Relaxed structures from a DFT study of Na on Ti's site in TiO2 (I41/amd)

They can include metastable forms and reference structures, such as a clean host or a free molecule. Learned potentials proposed many of the starting structures, and made any amorphous part.

A periodic cell (NaO48Ti23, charge -3), relaxed in r2SCAN:
72
Lattice="0 0 9.58 -7.5551 7.5551 0 -9.4438 -1.8888 4.79" pbc="T T T"
Ti -7.554 6.614 1.147
Ti -3.774 2.833 1.248
O -5.691 2.839 1.631
O -9.446 6.595 1.584
O -7.579 2.867 3.182
O -11.34 6.638 3.182
O -7.545 6.662 3.172
O -3.853 2.839 3.261
Ti -5.672 -0.935 3.593
Ti -9.447 2.776 3.613
Ti -5.679 2.824 3.609
Ti -9.436 6.62 3.578
O -9.439 0.941 3.72
O -9.434 4.796 3.925
O -5.707 0.934 4.013
O -1.927 0.969 4.002
O -13.217 4.72 4.003
O -5.697 4.731 4.004
O -9.444 -1.073 5.471
O -9.477 2.959 5.473
O -5.653 -0.949 5.584
O -13.254 2.841 5.584
O -5.662 2.835 5.599
O -9.464 6.636 5.555
Ti -9.443 4.718 5.934
Na -9.443 0.943 5.989
Ti -5.669 0.944 6.041
Ti -1.88 0.955 5.988
Ti -13.221 4.722 5.988
Ti -5.663 4.726 5.984
O -3.754 0.951 6.421
O -15.104 4.711 6.392
O -7.555 4.745 6.372
O -11.34 4.755 6.392
O -7.427 0.945 6.506
O -11.459 0.963 6.503
O -1.861 0.894 7.968
O -13.219 4.713 7.972
O -9.45 4.659 7.96
O -5.656 4.67 7.967
O -5.586 0.925 8.051
O -9.443 0.94 8.256
Ti -11.288 0.943 8.361
Ti -7.609 0.944 8.363
Ti -3.766 0.951 8.401
Ti -15.12 4.73 8.383
Ti -11.321 4.715 8.381
Ti -7.563 4.708 8.365
O -7.534 6.532 8.714
O -7.5 -0.958 8.799
O -11.37 2.847 8.798
O -7.506 2.808 8.796
O -3.716 2.841 8.807
O -11.284 6.6 8.797
O -7.55 4.698 10.345
O -7.521 0.934 10.436
O -3.795 0.943 10.393
O -11.374 0.957 10.433
O -15.095 4.715 10.368
O -11.364 4.731 10.366
Ti -7.571 -0.926 10.779
Ti -11.319 2.818 10.778
Ti -7.565 2.825 10.778
Ti -11.335 6.606 10.779
O -9.432 -0.98 11.116
O -9.456 2.876 11.121
O -5.658 -0.953 11.189
O -13.231 2.858 11.187
O -7.54 -0.994 12.757
O -11.346 2.872 12.757
Ti -9.444 -0.9 13.192
Ti -13.217 2.822 13.173

A periodic cell (NaO48Ti23, charge -1), relaxed in r2SCAN:
72
Lattice="0 0 9.58 -7.5551 7.5551 0 -9.4438 -1.8888 4.79" pbc="T T T"
Ti -3.831 2.812 1.225
Ti -7.421 6.625 1.223
O -5.73 2.845 1.627
O -9.375 6.817 1.561
O -7.606 2.87 3.15
O -11.307 6.659 3.129
O -7.505 6.709 3.201
O -3.901 2.864 3.276
Ti -5.613 -0.997 3.544
Ti -5.73 2.788 3.62
Ti -9.448 2.88 3.617
Ti -9.398 6.678 3.564
O -9.505 0.988 3.779
O -9.467 4.843 3.91
O -5.75 0.893 3.983
O -1.938 0.994 4.032
O -13.236 4.692 3.977
O -5.725 4.694 4.058
O -5.5 -1.035 5.524
O -9.293 3.027 5.472
O -8.606 -0.824 5.627
O -13.164 2.801 5.561
O -5.874 2.761 5.622
O -9.453 6.674 5.556
Ti -5.689 0.804 5.958
Ti -1.9 0.973 6.021
Na -9.574 1.064 5.986
Ti -5.704 4.64 6.024
Ti -13.159 4.655 5.989
Ti -9.426 4.777 5.96
O -7.674 0.128 6.337
O -3.846 0.926 6.354
O -11.299 4.67 6.41
O -11.53 0.787 6.511
O -15.023 4.533 6.457
O -7.559 4.869 6.457
O -5.831 0.986 7.842
O -1.944 0.969 7.977
O -13.191 4.732 7.993
O -5.695 4.745 8.019
O -9.437 4.801 8.002
O -9.486 0.995 8.202
Ti -3.842 0.962 8.33
Ti -11.377 0.948 8.365
Ti -15.057 4.666 8.428
Ti -11.305 4.727 8.41
Ti -7.573 4.777 8.434
Ti -7.717 0.874 8.458
O -11.366 6.641 8.748
O -7.527 -0.992 8.832
O -3.843 2.826 8.766
O -11.377 2.853 8.801
O -7.587 2.891 8.782
O -7.582 6.781 8.928
O -3.925 0.949 10.312
O -7.569 0.938 10.365
O -11.388 0.963 10.441
O -15.08 4.685 10.411
O -11.297 4.765 10.373
O -7.55 4.788 10.417
Ti -7.587 2.835 10.748
Ti -11.259 6.649 10.743
Ti -7.493 -1.016 10.774
Ti -11.32 2.822 10.777
O -5.631 -0.972 11.145
O -9.464 2.886 11.112
O -9.438 -0.93 11.186
O -13.266 2.793 11.179
O -7.508 -0.963 12.715
O -11.351 2.882 12.751
Ti -9.371 -0.778 13.095
Ti -13.225 2.808 13.145

A periodic cell (NaO48Ti23, charge +1), relaxed in r2SCAN:
72
Lattice="0 0 9.58 -7.5551 7.5551 0 -9.4438 -1.8888 4.79" pbc="T T T"
Ti -3.829 2.863 1.236
Ti -7.663 6.458 1.235
O -5.739 2.824 1.645
O -9.43 6.785 1.557
O -11.322 6.636 3.122
O -7.628 2.819 3.184
O -7.509 6.604 3.169
O -3.877 2.814 3.278
Ti -5.641 -0.955 3.56
Ti -5.712 2.808 3.598
Ti -9.47 6.612 3.626
Ti -9.482 2.75 3.665
O -9.469 0.837 3.835
O -9.465 4.763 3.929
O -5.783 0.915 3.998
O -1.905 0.981 3.971
O -13.205 4.724 3.967
O -5.719 4.705 4.032
O -5.395 -0.97 5.513
O -9.314 2.927 5.51
O -9.512 6.639 5.538
O -5.865 2.782 5.623
O -13.419 2.881 5.593
O -8.073 -0.946 5.818
Ti -1.94 0.992 5.909
Ti -13.067 4.724 5.942
Ti -9.406 4.703 5.93
Na -9.494 0.879 5.999
Ti -5.589 0.883 5.965
Ti -5.681 4.632 6.008
O -3.806 1.011 6.35
O -15.136 5.264 6.283
O -11.297 4.622 6.384
O -7.569 4.847 6.445
O -7.472 0.165 6.467
O -11.509 0.993 6.474
O -1.951 0.904 7.92
O -5.747 1.064 7.887
O -13.292 4.664 7.878
O -9.464 4.801 8.003
O -5.713 4.754 8
O -9.437 0.967 8.195
Ti -11.345 0.984 8.33
Ti -3.845 0.994 8.374
Ti -11.33 4.72 8.404
Ti -7.583 4.72 8.384
Ti -7.676 0.928 8.501
Ti -15.105 4.722 8.508
O -11.441 6.636 8.743
O -7.494 -0.964 8.844
O -11.387 2.863 8.8
O -7.588 2.887 8.801
O -3.792 2.861 8.803
O -7.58 6.793 8.98
O -3.857 0.972 10.331
O -7.577 0.938 10.405
O -11.383 0.973 10.404
O -15.086 4.697 10.393
O -7.527 4.728 10.441
O -11.336 4.758 10.359
Ti -11.34 6.651 10.72
Ti -7.482 -0.986 10.79
Ti -11.335 2.827 10.794
Ti -7.614 2.789 10.839
O -9.462 -0.951 11.066
O -5.645 -0.913 11.146
O -13.272 2.806 11.192
O -9.484 2.865 11.152
O -7.543 -1.034 12.698
O -11.367 2.833 12.779
Ti -9.492 -0.889 12.913
Ti -13.254 2.832 13.169

A periodic cell (NaO48Ti23, charge +3, atomic moments summing to 1.6 μB), relaxed in r2SCAN:
72
Lattice="0 0 9.58 -7.5551 7.5551 0 -9.4438 -1.8888 4.79" pbc="T T T"
Ti -3.873 2.877 1.23
Ti -7.639 6.4 1.242
O -9.394 6.802 1.529
O -5.774 2.849 1.674
O -11.282 6.695 3.113
O -7.677 2.682 3.204
O -7.5 6.538 3.154
O -3.918 2.8 3.304
Ti -5.586 -0.957 3.552
Ti -5.795 2.792 3.618
Ti -9.437 6.681 3.607
Ti -9.539 2.937 3.662
O -9.506 0.816 3.775
O -13.213 4.728 3.947
O -9.468 4.795 3.904
O -5.743 0.905 4.008
O -1.765 1.028 3.953
O -5.755 4.679 4.035
O -5.367 -0.974 5.504
O -9.343 2.955 5.5
O -9.549 6.673 5.511
O -5.89 2.761 5.639
O -13.477 2.895 5.595
O -8.077 -0.911 5.859
Ti -5.553 0.864 5.947
Ti -1.916 1.027 5.906
Ti -13.084 4.722 5.934
Ti -9.426 4.739 5.931
Na -9.51 0.892 6.01
Ti -5.686 4.609 6.01
O -15.147 5.306 6.279
O -3.767 1.005 6.387
O -11.315 4.618 6.383
O -7.58 4.881 6.431
O -7.45 0.176 6.474
O -11.544 1.036 6.483
O -5.705 1.052 7.919
O -13.3 4.684 7.889
O -1.877 1.029 7.976
O -5.732 4.668 7.999
O -9.472 4.805 7.974
Ti -11.524 1.024 8.332
O -9.436 1.006 8.272
Ti -3.795 1.02 8.404
Ti -11.342 4.746 8.391
Ti -7.613 4.713 8.359
Ti -7.496 0.922 8.522
Ti -15.098 4.69 8.516
O -11.375 6.656 8.734
O -7.619 -0.966 8.839
O -7.706 2.816 8.764
O -11.346 2.865 8.792
O -3.79 2.869 8.827
O -7.547 6.705 8.934
O -3.878 0.977 10.348
O -11.336 4.759 10.347
O -7.471 0.918 10.406
O -11.405 0.981 10.412
O -15.033 4.684 10.392
O -7.532 4.676 10.415
Ti -11.312 6.65 10.709
Ti -7.446 -1.008 10.776
Ti -11.353 2.839 10.793
Ti -7.649 2.759 10.837
O -9.438 -1.06 11.061
O -5.623 -0.969 11.148
O -13.278 2.81 11.2
O -9.5 2.881 11.156
O -7.541 -0.927 12.721
O -11.374 2.785 12.8
Ti -9.438 -1.049 12.879
Ti -13.292 2.839 13.171

A periodic cell (NaO48Ti23, atomic moments summing to 0.9 μB), relaxed in r2SCAN:
72
Lattice="0 0 9.58 -7.5551 7.5551 0 -9.4438 -1.8888 4.79" pbc="T T T"
Ti -3.84 2.828 1.232
Ti -7.536 6.46 1.25
O -5.743 2.864 1.641
O -9.4 6.823 1.569
O -11.33 6.645 3.131
O -7.622 2.835 3.172
O -7.541 6.65 3.21
O -3.892 2.846 3.286
Ti -5.646 -0.98 3.567
Ti -9.474 2.807 3.647
Ti -5.72 2.818 3.609
Ti -9.448 6.637 3.591
O -9.479 0.883 3.819
O -9.484 4.787 3.915
O -5.758 0.911 3.987
O -1.93 0.983 3.997
O -13.219 4.707 3.989
O -5.731 4.708 4.039
O -5.514 -0.989 5.544
O -9.301 2.974 5.494
O -9.492 6.651 5.54
O -13.243 2.824 5.576
O -5.861 2.791 5.621
O -8.224 -0.664 5.763
Ti -5.573 0.895 5.944
Ti -1.911 0.982 5.941
Ti -9.445 4.741 5.939
Na -9.591 0.995 6
Ti -13.182 4.689 5.985
Ti -5.692 4.676 6.009
O -3.797 0.984 6.346
O -7.564 0.312 6.378
O -15.091 4.666 6.413
O -11.315 4.656 6.401
O -7.567 4.86 6.45
O -11.538 0.846 6.507
O -1.935 0.921 7.932
O -5.765 1.001 7.858
O -13.215 4.704 7.969
O -9.441 4.808 7.988
O -5.703 4.769 8.012
O -9.455 0.978 8.214
Ti -11.364 0.966 8.361
Ti -3.841 0.966 8.363
Ti -15.089 4.697 8.4
Ti -11.321 4.726 8.391
Ti -7.58 4.75 8.394
Ti -7.687 0.937 8.504
O -7.502 -0.969 8.793
O -3.822 2.833 8.783
O -11.37 2.858 8.801
O -7.567 2.888 8.789
O -11.381 6.633 8.753
O -7.545 6.82 8.994
O -3.914 0.953 10.319
O -7.549 0.933 10.394
O -11.393 0.967 10.418
O -15.082 4.694 10.378
O -7.63 4.72 10.421
O -11.288 4.753 10.371
Ti -7.456 -1.022 10.75
Ti -11.283 6.637 10.739
Ti -11.338 2.83 10.783
Ti -7.614 2.792 10.816
O -5.629 -0.967 11.144
O -9.445 -0.942 11.084
O -9.481 2.827 11.145
O -13.266 2.808 11.189
O -7.528 -1.013 12.677
O -11.361 2.842 12.77
Ti -9.444 -0.851 12.938
Ti -13.236 2.818 13.169

A periodic cell (NaO48Ti23, charge +2, atomic moments summing to 0.9 μB), relaxed in r2SCAN:
72
Lattice="0 0 9.58 -7.5551 7.5551 0 -9.4438 -1.8888 4.79" pbc="T T T"
Ti -3.828 2.824 1.23
Ti -7.541 6.337 1.284
O -9.382 6.87 1.509
O -5.744 2.841 1.64
O -11.329 6.725 3.109
O -7.664 2.661 3.162
O -7.545 6.672 3.176
O -3.908 2.899 3.275
Ti -9.48 3.204 3.491
Ti -9.451 6.823 3.509
Ti -5.626 -0.972 3.561
Ti -5.763 2.792 3.605
O -9.519 4.95 3.678
O -5.71 0.907 3.987
O -1.994 1.038 4.024
O -13.146 4.705 3.974
O -5.815 4.679 4.015
O -9.174 0.234 4.72
O -9.243 3.193 5.3
O -9.458 6.684 5.486
O -5.673 -0.977 5.552
O -13.229 2.818 5.577
O -5.786 2.78 5.618
O -8.355 -0.287 5.662
Ti -5.54 0.892 5.959
Ti -1.902 1.029 5.971
Ti -13.193 4.687 5.965
Ti -5.664 4.658 6.003
Ti -9.431 4.874 5.98
O -7.673 0.702 6.302
O -3.767 0.902 6.378
Na -9.667 1.627 6.383
O -15.123 4.708 6.36
O -11.317 4.739 6.37
O -11.521 0.773 6.508
O -7.53 4.869 6.457
O -5.733 0.96 7.868
O -13.215 4.647 7.946
O -9.434 4.735 7.939
O -1.847 1.043 7.972
O -5.668 4.694 8.013
O -9.471 0.862 8.338
Ti -11.461 0.986 8.368
Ti -3.882 0.979 8.395
Ti -15.079 4.648 8.366
Ti -7.539 4.603 8.363
Ti -11.323 4.739 8.367
Ti -7.713 0.84 8.521
O -11.311 6.631 8.736
O -7.46 -1.024 8.775
O -7.563 2.785 8.766
O -3.8 2.829 8.786
O -11.326 2.854 8.768
O -7.547 6.61 8.922
O -3.969 0.942 10.324
O -15.048 4.651 10.347
O -7.548 0.852 10.412
O -11.417 0.971 10.427
O -7.627 4.623 10.43
O -11.281 4.755 10.352
Ti -7.43 -1.082 10.738
Ti -11.285 6.636 10.722
Ti -7.584 2.69 10.809
Ti -11.338 2.844 10.75
O -9.434 -1.083 11.06
O -5.629 -1.024 11.149
O -9.474 2.826 11.085
O -13.235 2.838 11.194
O -7.552 -1.017 12.705
O -11.301 2.736 12.768
Ti -9.459 -1.228 12.894
Ti -13.201 2.81 13.167

A periodic cell (NaO48Ti23, charge +3, atomic moments summing to 1.7 μB), relaxed in r2SCAN:
72
Lattice="0 0 9.58 -7.5551 7.5551 0 -9.4438 -1.8888 4.79" pbc="T T T"
Ti -4.139 2.88 0.875
Ti -7.526 6.269 1.531
O -5.767 2.841 1.67
O -9.363 6.723 1.664
O -7.641 2.883 3.24
O -3.532 2.861 3.207
O -11.313 6.66 3.182
O -7.52 6.44 3.35
Ti -5.646 -0.888 3.571
Ti -5.9 2.831 3.657
Ti -9.564 2.889 3.737
Ti -9.493 6.65 3.675
O -9.491 1.012 3.801
O -5.592 0.992 3.969
O -1.913 0.997 4.048
O -5.505 4.663 4.002
O -13.227 4.788 3.995
O -9.491 4.784 4.01
O -9.335 -1.628 5.037
O -5.642 -0.934 5.549
O -13.256 2.857 5.541
O -5.753 2.833 5.605
O -9.601 2.893 5.587
O -9.448 6.623 5.618
Na -9.691 0.715 5.993
Ti -5.719 0.936 6.002
Ti -1.958 0.883 5.996
Ti -9.467 4.68 5.99
Ti -5.684 4.718 5.995
Ti -13.182 4.775 6
O -7.507 0.809 6.404
O -3.778 0.96 6.373
O -7.571 4.664 6.389
O -11.336 4.768 6.441
O -15.103 4.701 6.453
O -12.077 1.07 6.996
O -1.846 0.928 7.945
O -5.617 0.91 7.98
O -13.17 4.718 7.992
O -9.41 4.812 8.022
O -5.739 4.887 7.997
Ti -7.516 0.837 8.249
O -9.392 0.894 8.182
Ti -3.749 0.912 8.312
Ti -7.571 4.498 8.338
Ti -14.992 4.677 8.432
Ti -11.291 4.756 8.423
O -3.958 2.88 8.638
O -7.522 2.757 8.748
O -7.462 -0.995 8.756
Ti -11.019 1.007 8.799
O -11.298 6.644 8.808
O -7.514 6.899 8.841
O -11.297 2.887 8.891
O -3.684 1.044 10.327
O -7.572 4.64 10.32
O -7.524 0.927 10.376
O -15.099 4.703 10.376
O -11.295 4.809 10.424
O -11.278 0.999 10.61
Ti -7.44 -0.96 10.705
Ti -7.7 2.703 10.787
Ti -11.265 6.69 10.783
Ti -11.36 2.957 10.868
O -9.405 -0.877 10.963
O -5.594 -0.879 11.148
O -13.257 2.872 11.198
O -9.477 2.894 11.2
O -7.512 -0.908 12.681
Ti -9.391 -0.619 12.774
O -11.397 2.92 12.818
Ti -13.279 2.975 13.142

A periodic cell (NaO48Ti23, charge +3, atomic moments summing to 1.7 μB), relaxed in r2SCAN:
72
Lattice="0 0 9.58 -7.5551 7.5551 0 -9.4438 -1.8888 4.79" pbc="T T T"
Ti -3.995 2.862 1.185
Ti -7.543 6.625 1.178
O -5.739 2.829 1.517
O -9.428 6.633 1.633
Ti -9.524 2.52 3.143
O -7.62 2.744 3.108
O -3.872 2.842 3.126
O -7.592 6.52 3.225
O -11.281 6.535 3.257
Ti -5.649 -0.964 3.629
Ti -5.804 2.807 3.632
Ti -9.425 6.857 3.554
O -9.384 4.51 3.934
O -5.626 0.925 4.036
O -1.83 1.058 3.985
O -13.307 4.697 4.043
O -5.722 4.683 4.018
O -9.496 3.622 4.938
O -9.402 -1.013 5.548
O -9.454 6.699 5.538
O -5.545 -0.979 5.605
Na -9.006 1.339 5.627
O -13.105 2.818 5.63
O -5.735 2.807 5.568
Ti -5.565 0.904 6.016
Ti -13.258 4.723 6.025
Ti -5.745 4.703 5.995
Ti -1.803 1.013 6.095
Ti -9.479 5.071 6.346
O -15.113 4.658 6.428
O -7.627 4.676 6.448
O -3.714 0.967 6.491
O -11.324 4.729 6.491
O -7.317 0.762 6.56
O -10.856 1.127 6.7
O -9.914 1.187 7.645
O -1.807 0.758 7.998
O -5.675 4.576 8.014
O -13.269 4.793 8.02
O -5.508 0.992 8.162
O -9.476 4.862 8.156
Ti -7.267 0.853 8.376
Ti -3.617 0.986 8.448
Ti -15.167 4.705 8.419
Ti -7.501 4.669 8.469
Ti -11.451 4.83 8.463
Ti -11.637 1.052 8.632
O -7.697 2.727 8.715
O -7.663 -0.967 8.801
O -11.499 2.908 8.823
O -3.652 2.858 8.826
O -7.45 6.525 8.776
O -11.364 6.669 8.88
O -7.493 0.894 10.399
O -15.123 4.692 10.396
O -7.58 4.653 10.371
O -11.375 4.791 10.43
O -11.491 0.984 10.48
O -3.592 1.024 10.475
Ti -7.623 2.756 10.635
Ti -7.556 -0.96 10.811
Ti -11.511 2.982 10.773
Ti -11.329 6.692 10.841
O -9.529 2.722 10.906
O -9.415 -0.952 11.148
O -5.63 -0.894 11.236
O -13.314 2.855 11.2
O -11.369 2.969 12.7
O -7.523 -0.949 12.794
O -9.615 0.865 13.222
Ti -13.243 2.851 13.201
Ti -9.36 -1.028 13.295

A periodic cell (NaO48Ti23, atomic moments summing to 0.8 μB), relaxed in r2SCAN:
72
Lattice="0 0 9.58 -7.5551 7.5551 0 -9.4438 -1.8888 4.79" pbc="T T T"
Ti -7.538 6.356 1.226
Ti -3.788 2.839 1.268
O -9.375 6.82 1.526
O -5.718 2.827 1.661
O -11.307 6.656 3.144
O -7.635 2.669 3.22
O -7.533 6.695 3.165
O -3.868 2.855 3.282
Ti -9.429 6.797 3.531
Ti -5.627 -0.952 3.59
Ti -5.687 2.791 3.623
Ti -9.449 3.141 3.56
O -9.389 4.897 3.774
O -5.716 0.905 4.017
O -1.976 1.027 3.988
O -13.149 4.71 3.997
O -5.781 4.697 4.001
O -9.399 0.504 4.166
O -9.46 -0.445 5.106
O -9.462 3.111 5.391
O -9.47 6.667 5.494
O -5.636 -0.964 5.568
O -13.292 2.842 5.592
O -5.704 2.816 5.618
Ti -5.711 0.912 6.041
Ti -1.98 1.014 5.966
Ti -13.213 4.72 5.976
Ti -5.642 4.682 5.992
Ti -9.455 4.83 5.987
Na -9.449 1.316 6.248
O -3.789 0.94 6.406
O -15.136 4.801 6.352
O -11.336 4.782 6.401
O -7.545 4.787 6.433
O -7.465 0.824 6.522
O -11.469 0.97 6.52
O -1.849 0.875 7.914
O -5.609 0.976 8.05
O -13.228 4.661 7.957
O -9.44 4.705 7.953
O -5.66 4.673 7.998
O -9.451 0.926 8.362
Ti -7.618 0.871 8.375
Ti -11.319 1.012 8.373
Ti -3.806 0.978 8.403
Ti -7.54 4.592 8.354
Ti -15.1 4.681 8.374
Ti -11.337 4.741 8.387
O -7.444 -0.997 8.782
O -7.534 2.795 8.824
O -3.693 2.842 8.815
O -11.367 2.874 8.813
O -11.313 6.615 8.782
O -7.535 6.512 8.871
O -15.061 4.674 10.343
O -7.5 0.865 10.438
O -11.403 0.973 10.447
O -3.831 0.959 10.378
O -11.26 4.748 10.382
O -7.594 4.625 10.471
Ti -7.445 -1.012 10.726
Ti -11.288 6.634 10.748
Ti -7.569 2.658 10.836
Ti -11.322 2.837 10.788
O -9.423 -1.046 11
O -9.459 2.8 11.136
O -5.614 -0.985 11.168
O -13.224 2.865 11.209
O -7.529 -1.08 12.706
Ti -9.425 -1.274 12.831
O -11.305 2.793 12.782
Ti -13.203 2.814 13.192

A periodic cell (NaO96Ti47, charge -3), relaxed in r2SCAN:
144
Lattice="0 -7.5551 9.58 0 7.5551 9.58 -11.3326 -7.5551 0" pbc="T T T"
O -3.781 -2.833 0.792
Ti -7.561 -4.722 1.251
O -5.63 -4.72 1.632
O -1.898 -0.97 1.604
O -3.747 -4.722 3.198
O -3.781 -0.933 3.188
O -0.001 -0.932 3.182
O -7.482 -4.724 3.255
Ti -9.457 -8.491 3.59
Ti -9.499 -4.719 3.56
Ti -5.664 -4.721 3.61
Ti -5.668 -0.943 3.599
Ti -1.879 -0.937 3.589
O -9.413 -6.616 4.003
O -5.628 -6.618 4.017
O -5.63 -2.825 4.016
O -1.887 -2.828 3.997
O -1.921 0.939 4.002
O -9.429 -8.493 5.579
O -9.373 -4.721 5.622
O -5.654 -4.721 5.608
O -1.877 -4.721 5.589
O -5.668 -0.944 5.594
O -1.906 -0.937 5.578
O -1.962 2.833 5.622
Ti -9.467 -10.376 5.991
Ti -9.432 -6.59 5.977
Ti -5.65 -6.612 6
Ti -9.433 -2.855 5.979
Ti -5.65 -2.832 6
Ti -1.867 -2.821 5.991
Ti -5.683 0.943 6
Ti -1.899 0.966 5.979
O -0.001 -2.781 6.349
O -7.538 -6.629 6.398
O -3.773 -6.61 6.401
O -7.538 -2.813 6.399
O -3.773 -2.832 6.401
O -3.796 0.926 6.399
O 0 0.969 6.361
O -0.001 4.698 6.361
O -9.438 -10.357 7.971
O -9.43 -6.591 7.964
O -5.66 -6.609 7.987
O -1.895 -6.641 7.971
O -9.43 -2.851 7.964
O -5.66 -2.834 7.986
O -1.896 -2.801 7.969
O -5.673 0.946 7.986
O -1.903 0.962 7.964
O -1.903 4.705 7.964
Ti -7.57 -10.398 8.393
Ti -7.557 -6.61 8.382
Ti -3.765 -6.598 8.393
Ti -0.003 -6.56 8.421
Ti -0.001 -2.885 8.421
Ti -7.556 -2.831 8.383
Ti -3.765 -2.843 8.394
Ti -3.779 0.945 8.382
Ti -0.001 0.944 8.357
Ti -7.571 0.957 8.394
Ti -0.002 4.723 8.357
O -11.331 -12.277 8.509
O -11.328 -8.436 8.721
O -11.33 -1.007 8.72
O -7.553 -8.496 8.793
O -3.78 -8.501 8.794
O -11.331 -4.721 8.768
O -7.546 -4.721 8.791
O -3.766 -4.721 8.799
O -7.552 -0.945 8.794
O -3.78 -0.941 8.794
O -3.786 2.834 8.791
O -0.005 -6.738 10.275
O -0.012 -2.705 10.274
O -0.003 0.969 10.344
O -0.004 4.699 10.343
O -7.529 -10.381 10.376
O -7.556 -6.609 10.372
O -3.805 -6.616 10.377
O -7.555 -2.833 10.372
O -3.805 -2.826 10.376
O -7.532 0.939 10.377
O -3.782 0.946 10.372
Ti 0 -0.95 10.726
Ti 0 6.616 10.726
Ti -7.559 -8.501 10.782
Ti -3.775 -8.498 10.782
Ti -7.56 -4.722 10.789
Ti -3.772 -4.722 10.83
Na -0.001 -4.722 10.782
Ti -7.558 -0.943 10.782
Ti -3.775 -0.945 10.782
Ti -3.774 2.833 10.79
Ti -0.001 2.833 10.752
O -9.438 -8.476 11.184
O -5.667 -8.498 11.194
O -9.45 -4.72 11.184
O -5.705 -4.721 11.212
O -9.437 -0.969 11.184
O -5.667 -0.943 11.194
O -1.898 -0.915 11.185
O -1.885 2.833 11.185
O -9.313 -12.271 11.285
O -2.021 -4.72 11.284
O -7.553 -8.509 12.768
O -7.587 -4.722 12.777
O -3.852 -4.724 12.835
O -3.781 -0.955 12.768
O -0.001 -0.957 12.762
O -7.553 -0.934 12.768
O -0.001 2.833 12.764
Ti -1.84 -4.723 13.14
O -0.001 -4.722 13.052
Ti -9.458 -8.504 13.17
Ti -9.455 -4.721 13.182
Ti -5.673 -4.721 13.19
Ti -1.879 -0.951 13.17
Ti -5.668 -0.943 13.18
Ti -1.881 2.834 13.181
O -9.411 -10.381 13.583
O -9.447 -6.614 13.578
O -5.705 -6.618 13.596
O -9.447 -2.829 13.579
O -5.704 -2.825 13.596
O -1.921 -2.826 13.583
O -1.886 0.941 13.579
O -9.43 -8.505 15.158
O -9.458 -4.722 15.169
O -5.681 -4.722 15.187
O -1.907 -0.95 15.159
O -5.668 -0.944 15.174
Ti -9.466 -6.623 15.572
Ti -1.9 -2.854 15.557
Ti -5.683 -2.833 15.58
Ti -1.866 0.932 15.57
O -0.001 0.894 15.928
O -7.561 -6.61 15.981
O -7.561 -2.833 15.981
O -3.796 -2.814 15.979
O -9.438 -6.641 17.55
O -5.674 -2.834 17.567
Ti -3.779 -2.831 17.963
O -7.566 -4.721 18.379
